Relaxed structures: Sc5InN6

One point defect at a time was put into Sc5InN6: N vacancy (site 3 of 4); Sc vacancy (site 2 of 3); In-on-Sc antisite (site 2 of 3). The perfect cell has 24 atoms. Its lattice was held, and the atoms relaxed.

Sc5InN6 (P2/m), relaxed in r2SCAN:
{"group": "P2/m", "cell": {"a": 5.543, "b": 3.205, "c": 7.829, "beta": 90.25}, "sites": [["In", "1h", 0.5, 0.5, 0.5], ["N", "1a", 0, 0, 0], ["N", "1e", 0.5, 0.5, 0], ["N", "2m", 0.3284, 0, 0.3268], ["N", "2n", 0.1574, 0.5, 0.6705], ["Sc", "1c", 0, 0, 0.5], ["Sc", "2m", 0.3321, 0, 0.8344], ["Sc", "2n", 0.1667, 0.5, 0.1661]]}

A neutral N vacancy (site 3 of 4) in Sc5InN6 (P2/m), 24-atom cell, relaxed in r2SCAN:
{"group": "C2/m", "cell": {"a": 11.086, "b": 6.409, "c": 9.573, "beta": 125.13}, "sites": [["In", "4i", 0.2476, 0.5, 0.4981], ["N", "2a", 0, 0, 0], ["N", "4e", 0.25, 0.25, 0], ["N", "4i", 0.0059, 0.5, 0.6707], ["N", "4i", 0.0071, 0, 0.6722], ["N", "8j", 0.2479, 0.252, 0.3261], ["Sc", "4h", 0, 0.2538, 0.5], ["Sc", "4i", 0.2435, 0, 0.8283], ["Sc", "4i", 0.2481, 0, 0.1625], ["Sc", "8j", 0.0006, 0.242, 0.8281]]}

A neutral N vacancy (site 3 of 4) in Sc5InN6 (P2/m), 24-atom cell, relaxed in PBE:
{"group": "C2/m", "cell": {"a": 11.135, "b": 6.437, "c": 9.611, "beta": 125.11}, "sites": [["In", "4i", 0.2475, 0.5, 0.4981], ["N", "2a", 0, 0, 0], ["N", "4e", 0.25, 0.25, 0], ["N", "4i", 0.0069, 0.5, 0.6712], ["N", "4i", 0.0083, 0, 0.6732], ["N", "8j", 0.2476, 0.2521, 0.3249], ["Sc", "4h", 0, 0.2541, 0.5], ["Sc", "4i", 0.2436, 0, 0.8285], ["Sc", "4i", 0.2479, 0, 0.162], ["Sc", "8j", 0.0008, 0.2418, 0.8282]]}

A neutral Sc vacancy (site 2 of 3) in Sc5InN6 (P2/m), 24-atom cell, spin-polarized, relaxed in r2SCAN:
23
Lattice="-3.2047 -5.5431 0.0017 -3.2047 5.5431 -0.0017 -3.2047 -0.0372 -7.8292" pbc="T T T"
N -4.807 -2.709 -7.752
N -6.324 -0.084 -7.758
N -3.291 -0.084 -7.758
Sc -6.385 -3.748 -6.599
Sc -8.012 -0.926 -6.584
Sc -6.434 1.795 -6.601
Sc -4.807 -0.95 -6.494
N -6.436 -1.845 -5.256
N -8.012 0.852 -5.28
N -6.383 3.698 -5.257
N -4.807 0.858 -5.208
In -4.807 -2.794 -4.026
Sc -6.4 -0.007 -3.879
Sc -3.215 -0.007 -3.879
In -4.807 2.725 -3.86
N -3.302 -3.686 -2.619
N -4.807 -0.99 -2.646
N -1.602 -0.885 -2.566
N -3.108 1.857 -2.621
Sc -3.192 -1.844 -1.275
Sc -1.602 0.904 -1.278
Sc -3.218 3.699 -1.277
N -4.807 -2.769 -0.005

A neutral Sc vacancy (site 2 of 3) in Sc5InN6 (P2/m), 24-atom cell, spin-polarized, relaxed in PBE (doubtful):
23
Lattice="-3.2187 -5.5674 -0.0001 -3.2187 5.5674 0.0001 -3.2187 -0.0399 -7.8627" pbc="T T T"
N -4.828 -2.727 -7.787
N -6.344 -0.091 -7.784
N -3.312 -0.091 -7.784
Sc -6.409 -3.775 -6.628
Sc -8.047 -0.929 -6.611
Sc -6.466 1.793 -6.628
Sc -4.828 -0.965 -6.526
N -6.475 -1.858 -5.296
N -8.047 0.844 -5.324
N -6.4 3.71 -5.296
N -4.828 0.853 -5.243
In -4.828 -2.802 -4.016
Sc -6.416 0.011 -3.876
Sc -3.24 0.011 -3.876
In -4.828 2.728 -3.857
N -4.828 -0.963 -2.659
N -3.314 -3.715 -2.631
N -1.609 -0.881 -2.567
N -3.124 1.852 -2.631
Sc -3.212 -1.853 -1.293
Sc -1.609 0.912 -1.285
Sc -3.225 3.714 -1.293
N -4.828 -2.783 -0.019

A neutral In-on-Sc antisite (site 2 of 3) in Sc5InN6 (P2/m), 24-atom cell, relaxed in r2SCAN:
24
Lattice="-3.2047 -5.5431 0.0017 -3.2047 5.5431 -0.0017 -3.2047 -0.0372 -7.8292" pbc="T T T"
N -4.807 -2.769 -7.793
N -6.369 -0.057 -7.798
N -3.245 -0.057 -7.798
Sc -6.413 -3.732 -6.527
Sc -8.012 -0.959 -6.521
Sc -4.807 -0.953 -6.531
Sc -6.406 1.811 -6.528
N -6.42 -1.845 -5.27
N -8.012 0.846 -5.265
N -6.399 3.698 -5.272
N -4.807 0.852 -5.24
In -4.807 -2.791 -3.947
Sc -6.403 -0.017 -3.914
Sc -3.211 -0.017 -3.914
In -4.807 2.759 -3.916
N -3.224 -3.715 -2.589
N -4.807 -0.933 -2.616
N -1.602 -0.875 -2.571
N -3.185 1.828 -2.591
Sc -3.205 -1.851 -1.302
In -4.807 0.909 -1.262
Sc -1.602 0.92 -1.306
Sc -3.205 3.693 -1.303
N -4.807 -2.77 -0.008

A neutral In-on-Sc antisite (site 2 of 3) in Sc5InN6 (P2/m), 24-atom cell, relaxed in PBE:
24
Lattice="-3.2187 -5.5674 -0.0001 -3.2187 5.5674 0.0001 -3.2187 -0.0399 -7.8627" pbc="T T T"
N -4.828 -2.777 -7.822
N -6.391 -0.062 -7.826
N -3.265 -0.062 -7.826
Sc -6.442 -3.751 -6.557
Sc -4.828 -0.959 -6.561
Sc -6.433 1.816 -6.557
Sc -8.047 -0.967 -6.549
N -6.449 -1.851 -5.302
N -8.047 0.84 -5.295
N -4.828 0.848 -5.265
N -6.425 3.717 -5.302
In -4.828 -2.805 -3.971
Sc -6.431 -0.018 -3.931
Sc -3.225 -0.018 -3.931
In -4.828 2.77 -3.93
N -3.243 -3.733 -2.597
N -4.828 -0.938 -2.628
N -1.609 -0.872 -2.577
N -3.195 1.834 -2.597
Sc -3.219 -1.858 -1.306
In -4.828 0.911 -1.26
Sc -1.609 0.924 -1.311
Sc -3.218 3.709 -1.306
N -4.828 -2.782 -0.01
